Relaxed structures: Ga2O3

The amount of Hg in Ga2O3 was varied, by putting it in place of one Ga atom (4-fold site) in cells of 30, 20 and 10 atoms. In each cell the atoms and the lattice relaxed.

Hg substituting for Ga (4-fold site) in Ga2O3 (C2/m), 8.33% Hg, spin-polarized, relaxed in PBEsol (VASP):
30
Lattice="-1.4495 -3.0849 5.799 -4.6633 -1.5453 -5.723 6.1194 -4.6389 -0.0823" pbc="T T T"
O 0.992 -4.635 -4.326
Ga -3.153 -3.095 -3.954
O -1.29 -3.092 -3.341
O 2.752 -6.179 -2.549
O -3.342 -4.64 -2.507
Ga -1.412 -4.698 -1.941
Ga -1.441 -1.488 -1.806
O 0.477 -4.666 -1.498
O 0.442 -7.727 -1.439
Ga 1.455 -6.199 -1.171
Ga 1.401 -3.088 -1.187
Ga -4.637 -4.61 -1.13
O -1.736 -3.117 -0.923
O -1.844 -6.158 -0.655
O 4.22 -4.657 -0.628
O 1.912 -6.236 0.647
O 1.852 -3.1 0.605
O -4.197 -4.554 0.705
Ga -1.417 -6.18 1.143
Ga 4.701 -4.643 1.146
Hg -1.789 -3.088 1.071
O -0.356 -4.757 1.497
O -0.348 -1.429 1.544
Ga 1.485 -4.63 1.788
Ga 1.391 -7.716 1.889
O 3.363 -4.653 2.475
O 3.274 -7.686 2.726
O 1.282 -6.175 3.269
Ga 3.162 -6.185 4.027
O -0.984 -4.596 4.349

Hg substituting for Ga (4-fold site) in Ga2O3 (C2/m), 12.5% Hg, spin-polarized, relaxed in PBEsol (VASP):
20
Lattice="0.0063 -6.2161 0.0057 6.0964 1.5476 -0.1263 -1.4928 3.1042 5.8875" pbc="T T T"
O 1.926 -3.176 0.643
O 1.874 0.059 0.639
Hg 4.229 1.526 0.949
Ga 4.688 -1.535 1.086
O 5.646 -3.036 1.428
O -0.335 -1.632 1.485
Ga 1.504 -1.552 1.818
Ga 1.347 -4.675 1.912
O 3.355 -1.529 2.422
O 3.238 1.548 2.713
O 1.273 -3.109 3.304
O 1.264 -0.009 3.279
Ga 3.194 0.032 3.927
Ga 3.195 3.045 3.943
O -0.997 -1.545 4.399
O -0.985 1.537 4.433
Ga -0.032 -3.103 4.693
Ga 0.001 -0.012 4.693
O 2.864 -1.568 4.856
O 2.756 1.544 5.171

Hg substituting for Ga (4-fold site) in Ga2O3 (C2/m), 25% Hg, spin-polarized, relaxed in PBEsol (VASP):
10
Lattice="0 3.0521 0 -1.2714 0 5.8903 6.2863 -1.5261 0.1626" pbc="T T T"
O 1.86 0 0.676
Hg 5.1 1.526 1.031
Ga 1.688 1.526 1.91
O -0.214 1.526 2.028
O 3.487 1.526 2.678
O 1.429 0 3.392
Ga 3.395 0 3.977
O -0.982 1.526 4.579
Ga 0.117 0 4.73
O 2.908 1.526 5.102
